Computed properties of Ge3Al5 (Cmmm)

This crystal was built from Ga3Al5 (Cmmm) by replacing Ga by Ge.

Method
The geometry is from r2SCAN (our DFT code, 500 eV cutoff) under symmetry constraints. Values from the hybrid HSE06 (our DFT code), PBEsol (our DFT code) and the machine-learned potential PET-OMAD-S follow a separate relaxation.

Computing times, on virtual CPUs of a shared AMD EPYC server
Method | k-points | One run
r2SCAN (our DFT code) | 7×7×9 | 33 s on 1 CPU
PBEsol (our DFT code) | 7×7×9 | 33 s on 1 CPU
SCAN (GPAW) | 7×7×9 | not given
HSE06 (our DFT code) | 6×6×7 | 30 s on 4 CPUs
HISS+SOC (our DFT code) | 6×6×7 | 1.8 min on 12 CPUs
PET-OMAD-S | n/a | under 1 s on 1 CPU
One run is the wall time to compute the 8-atom cell from scratch, at fixed geometry with those k-points, plus any analysis of its bands, orbitals and charges, which differs between methods.

HSE06 tends to make a metal's bands too wide and its moments too large, so a GGA is often nearer to measurement. The density of states is a broadened average over interpolated bands, and can be 20% or more from the value at the Fermi level itself.

Properties
Property | Method and value
Formation energy (eV/atom) | r2SCAN gives 0.221, HSE06 gives 0.177, PBEsol gives 0.095, PET-OMAD-S gives 0.097
Volume per atom (Å³) | r2SCAN gives 16.81, HSE06 gives 17.18, PBEsol gives 16.93, PET-OMAD-S gives 16.94
Bulk modulus (GPa) | HSE06 gives 73, PET-OMAD-S gives 71
Density of states at E_F (states/eV per atom) | r2SCAN gives 0.37, HSE06 gives 0.33, PBEsol gives 0.42
Highest phonon at Γ (cm⁻¹) | PBEsol gives 278, PET-OMAD-S gives 270

It has no band gap in r2SCAN, and the states at the Fermi level are mainly Al p, Ge p and Al s. It has none in HSE06 or HISS+SOC either. With 9×9×12 k-points in place of 7×7×9, r2SCAN gives a density of states at E_F of 0.40 states/eV per atom.

Stability
At 0 K, PBEsol finds an imaginary vibration in a supercell of 216 atoms, which may only come from too few k-points. In r2SCAN it is unstable against its elements.

Structure
The crystal is orthorhombic (Cmmm). Its primitive cell in fractional coordinates:
a, b, c = 5.717, 5.717, 4.166 Å; α, β, γ = 90°, 90°, 99.11°
Al 0.5 0.5 0
Al 0 0.5 0
Al 0.5 0 0
Al 0.2272 0.2272 0.5
Al 0.7728 0.7728 0.5
Ge 0 0 0
Ge 0.7175 0.2825 0.5
Ge 0.2825 0.7175 0.5